Relaxed structures: InGaAs2

The Ga and In atoms of InGaAs2 were arranged in different patterns on the sites that they share. All patterns used one cell of 12 atoms with 6 of these sites, and the atoms and the lattice relaxed.

InGaAs2 (C2), P-4m2 order, relaxed in PBE (VASP):
{"group": "C2", "cell": {"a": 5.96, "b": 5.947, "c": 6.009, "beta": 90.05}, "sites": [["As", "4c", 0.2499, 0.3425, 0.2307], ["Ga", "2a", 0, 0.0921, 0], ["In", "2b", 0, 0.5924, 0.5]]}

InGaAs2 (P1), relaxed in PBE (VASP):
12
Lattice="6.6709 -2.9863 -0.0115 6.6708 2.986 -0.0116 -2.6517 -0.0001 8.0108" pbc="T T T"
As 2.091 0.953 0.626
Ga 10.642 -0.477 1.233
As 6.001 1.18 1.91
Ga 1.351 -0.488 2.564
As 9.935 1.005 3.125
In 5.364 -0.491 3.887
As 0.683 0.841 4.595
In 9.325 -0.494 5.239
As 4.775 1.064 5.959
Ga 0.031 -0.498 6.642
As 8.586 1.004 7.313
In 4.031 -0.485 7.97
